Monoclinic SnPbSi4Ge6 from first principles

This crystal was modelled from SnSi2Ge3 (Imm2; itself made from Ge by substitution) by replacing 50% of the Sn by Pb in an ordered pattern.

Method
VASP relaxed the cell in PBE, with PBE PAW potentials (Si, Ge_d, Sn_d, Pb_d), a 500 eV cutoff, Gaussian smearing of 0.1 eV. That geometry also served for the hybrid HSEsol (VASP) and TASK (GPAW). A copy was also relaxed with the machine-learned potential PET-OMat-S.

Computing times, on virtual CPUs of a shared server
Method | k-points | One run
PBE (VASP) | 6×6×6 | not given
TASK (GPAW) | 6×6×6 | 5.7 min on 8 CPUs
HSEsol (VASP) | 3×3×3 | not given
PET-OMat-S | n/a | under 1 s on 1 CPU
One run is the wall time to compute the 12-atom cell from scratch, at fixed geometry with those k-points, plus any analysis of its bands, orbitals and charges, which differs between methods.

Spin-orbit coupling is left out of the properties listed below, though the crystal holds Pb.

Structure
The crystal is monoclinic (C2). Its primitive cell in POSCAR format:
SnPbSi4Ge6
1.0
4.1228 4.101 0
-4.1223 4.1004 0
-2.0611 2.0502 8.8247
Si Ge Pb Sn
4 6 1 1
Direct
0.5041 0.4839 0.0251
0.9959 0.991 0.0251
0.25 0.165 0.1701
0.75 0.6641 0.1718
0.5052 0.1798 0.6488
0.9948 0.6714 0.6488
0.25 0.5051 0.4898
0.75 0.0062 0.4876
0.0024 0.3375 0.3252
0.4976 0.8373 0.3252
0.25 0.8296 0.8408
0.75 0.3292 0.8417

Properties
Band gap (eV): PBE gives 0.00, HSEsol gives 0.30, TASK gives 0.36
Formation energy (eV/atom): PBE gives 0.127, PET-OMat-S gives 0.126
Volume per atom (Å³): PBE gives 24.86, PET-OMat-S gives 24.92
Bulk modulus (GPa): PET-OMat-S gives 57

It has no band gap in PBE.

Stability
At 0 K, PET-OMat-S finds no imaginary vibration in a supercell of 48 atoms. In PBE it is unstable against its elements.